Relaxed structures: SiC

In SiC, every Si atom was replaced by Ti, Sn or Hf. Each began in the structure of SiC, and the atoms and the lattice relaxed within its symmetry.

TiC (P63mc), unstable to distortion according to a learned potential, relaxed in r2SCAN (VASP):
{"group": "P6_3mc", "cell": {"a": 3.557, "c": 8.687}, "sites": [["C", "2a", 0, 0, 0.461], ["C", "2b", "1/3", "2/3", 0.216], ["Ti", "2a", 0, 0, 0.227], ["Ti", "2b", "1/3", "2/3", 0.472]]}

HfC (P63mc), relaxed in r2SCAN (VASP):
{"group": "P6_3mc", "cell": {"a": 3.64, "c": 10.854}, "sites": [["C", "2a", 0, 0, 0.4919], ["C", "2b", "1/3", "2/3", 0.2469], ["Hf", "2a", 0, 0, 0.1941], ["Hf", "2b", "1/3", "2/3", 0.4432]]}
